Computed properties of Ru4Co4NiRh3 (Fmm2)

Ru4Co4NiRh3 was modelled from RuCoNi (Pmm2; itself made from Ni by substitution) by replacing 75% of the Ni by Rh in an ordered pattern.

Structure relaxed by PBEsol in the program VASP. Relaxed separately: the machine-learned potential MACE-MPA-0.

Computing times, on virtual CPUs of a shared Intel Xeon server
Method | k-points | One run
PBEsol (VASP) | 8×8×8 | 3.7 min on 16 CPUs
MACE-MPA-0 | n/a | under 1 s on 1 CPU
One run is the wall time to compute the 12-atom cell from scratch, at fixed geometry with those k-points, plus any analysis of its bands, orbitals and charges, which differs between methods.

The density of states is a broadened average over interpolated bands, and can be 20% or more from the value at the Fermi level itself. The spins were started parallel, and another order may lie lower.

The crystal is orthorhombic (Fmm2). Its primitive cell in extended XYZ format, in Å:
12
Lattice="-2.6092 3.6601 0 -2.6092 -3.6601 0 2.6092 0 7.7051" pbc="T T T"
Co -2.609 0 7.615
Co 0 0 7.677
Co -1.305 -1.83 6.472
Co -1.305 1.83 6.472
Rh -1.305 -1.83 3.902
Rh -1.305 1.83 3.902
Rh 0 0 5.246
Ni -2.609 0 5.222
Ru -1.305 -1.83 1.21
Ru -1.305 1.83 1.21
Ru 0 0 2.485
Ru -2.609 0 2.523

At 0 K, MACE-MPA-0 finds no imaginary vibration in a supercell of 48 atoms. In PBEsol it is unstable against its elements.

Property | PBEsol | MACE-MPA-0
Formation energy (eV/atom) | 0.110 | 0.115
Spin moment per atom (μB) | 0.52 | n/a
Volume per atom (Å³) | 12.26 | 12.96
Bulk modulus (GPa) | n/a | 252
Density of states within 0.4 eV of E_F (states/eV per atom) | 1.33 | n/a

It has no band gap in PBEsol, and the states at the Fermi level are mainly Co d, Ru d and Rh d.